Relaxed structures: CuInSe2

Hydrostatic pressure was applied to CuInSe2. The atoms and the lattice relaxed at each pressure.

CuInSe2 (I-42d), at 0.5 GPa, relaxed in PBE:
{"group": "I-42d", "cell": {"a": 5.85, "c": 11.776}, "sites": [["Cu", "4a", 0, 0, 0], ["In", "4b", 0, 0, 0.5], ["Se", "8d", 0.2181, 0.25, 0.125]]}

CuInSe2 (I-42d), at 1 GPa, relaxed in PBE:
{"group": "I-42d", "cell": {"a": 5.833, "c": 11.743}, "sites": [["Cu", "4a", 0, 0, 0], ["In", "4b", 0, 0, 0.5], ["Se", "8d", 0.2178, 0.25, 0.125]]}

CuInSe2 (I-42d), at 2 GPa, relaxed in PBE:
{"group": "I-42d", "cell": {"a": 5.801, "c": 11.68}, "sites": [["Cu", "4a", 0, 0, 0], ["In", "4b", 0, 0, 0.5], ["Se", "8d", 0.2173, 0.25, 0.125]]}
